Crystal record: IrPt4Al5 (P4/mmm)

This crystal was derived from IrCo4Al5 (P4/mmm) by replacing Co by Pt.

How was it computed?
The geometry is from r2SCAN (our DFT code, 500 eV cutoff) under symmetry constraints. Values from the hybrid HSE06 (our DFT code) and PBEsol (our DFT code) follow a separate relaxation.

Computing times, on virtual CPUs of a shared AMD EPYC server
Method | k-points | One run
r2SCAN (our DFT code) | 10×10×2 | 46 s on 1 CPU
r2SCAN (VASP) | 10×10×2 | not given
PBEsol (our DFT code) | 10×10×2 | 34 s on 1 CPU
r2SCAN+rVV10 (our DFT code) | 10×10×2 | 32 s on 1 CPU
HSEsol (our DFT code) | 10×10×2 | 44 s on 4 CPUs
HSE06 (our DFT code) | 10×10×2 | 58 s on 4 CPUs
One run is the wall time to compute the 10-atom cell from scratch, at fixed geometry with those k-points, plus any analysis of its bands, orbitals and charges, which differs between methods.

A machine-learned potential finds that this structure, once disturbed, distorts and gains at least 18 meV per atom. r2SCAN: This metal's shear constants change too much with the k-mesh or smearing to give. HSE06 tends to make a metal's bands too wide and its moments too large, so a GGA is often nearer to measurement. The density of states is a broadened average over interpolated bands, and can be 20% or more from the value at the Fermi level itself.

Where are the atoms?
data_IrPt4Al5
_symmetry_space_group_name_H-M 'P4/mmm'
_symmetry_Int_Tables_number 123
_cell_length_a 2.933
_cell_length_b 2.933
_cell_length_c 16.535
_cell_angle_alpha 90
_cell_angle_beta 90
_cell_angle_gamma 90
loop_
_atom_site_label
_atom_site_fract_x
_atom_site_fract_y
_atom_site_fract_z
Al1 0.5 0.5 0.5
Al2 0.5 0.5 0.0952
Al3 0.5 0.5 0.2984
Pt1 0 0 0.1968
Pt2 0 0 0.4
Ir1 0 0 0

What does the calculation predict?
Property | r2SCAN | HSE06 | PBEsol
Formation energy (eV/atom) | −0.988 | −1.100 | −0.927
Volume per atom (Å³) | 14.22 | 14.17 | 14.14
Bulk modulus (GPa) | 212 | n/a | 210
Density of states at E_F (states/eV per atom) | 0.35 | 0.30 | 0.38

It has no band gap in r2SCAN. It has none in HSEsol or HSE06 either. Local-orbital BLYP in the program SIESTA disagrees on the volume per atom, giving 15.27 Å³.

What is known of its stability?
At 0 K, PBEsol finds no imaginary vibration at the zone centre, though the machine-learned potential PET-OMat-S finds it unstable, with imaginary vibration in a supercell of 40 atoms (down to 53i cm⁻¹).